Orthorhombic KBiSn2O6 from first principles

This crystal was built from KLaZr2O6 (Pmm2; itself made from BaTiO3 by substitution) by replacing La by Bi, then replacing Zr by Sn.

Method
We optimised the atoms and lattice with plane-wave PBE in VASP, keeping the symmetry. We then ran r2SCAN+rVV10 (VASP) on the result. For comparison we relaxed it with the machine-learned potential MACE-MPA-0.

Computing times, on virtual CPUs of a shared server
Method | k-points | One run
PBE (VASP) | 7×3×7 | 2.8 min on 1 CPU
r2SCAN+rVV10 (VASP) | 7×3×7 | 4 min on 2 CPUs
MACE-MPA-0 | n/a | under 1 s on 1 CPU
One run is the wall time to compute the 10-atom cell from scratch, at fixed geometry with those k-points, plus any analysis of its bands, orbitals and charges, which differs between methods.

A machine-learned potential finds that this structure, once disturbed, distorts and gains at least 16 meV per atom. Spin-orbit coupling is left out of the properties listed below, though the crystal holds Bi.

Structure
The crystal is orthorhombic (Pmm2). Its primitive cell in JSON:
{"lattice_angstrom": [[0.0, 0.0, 4.118], [8.2862, 0.0, 0.0], [0.0, 4.1455, 0.0]], "species": ["O", "O", "O", "O", "O", "O", "K", "Sn", "Sn", "Bi"], "fractional": [[0.5, 0.7156, 0.9589], [0.0, 0.0, 0.9286], [0.0, 0.7302, 0.4328], [0.5, 0.2844, 0.9589], [0.0, 0.5, 0.9959], [0.0, 0.2698, 0.4328], [0.5, 0.0, 0.4208], [0.0, 0.7557, 0.9216], [0.0, 0.2443, 0.9216], [0.5, 0.5, 0.3082]]}

Stability
At 0 K, MACE-MPA-0 finds it unstable, with imaginary vibration at the zone centre (down to 66i cm⁻¹).

Properties
Method | Band gap (eV) | Formation energy (eV/atom) | Volume per atom (Å³) | Harmonic-mean electron mass (m_e)
PBE | 0.96 | −1.502 | 14.15 | 0.306
MACE-MPA-0 | n/a | −1.661 | 14.17 | n/a
r2SCAN+rVV10 | 1.60 | n/a | n/a | 0.312

In PBE the gap is indirect; the valence edge is mainly O p.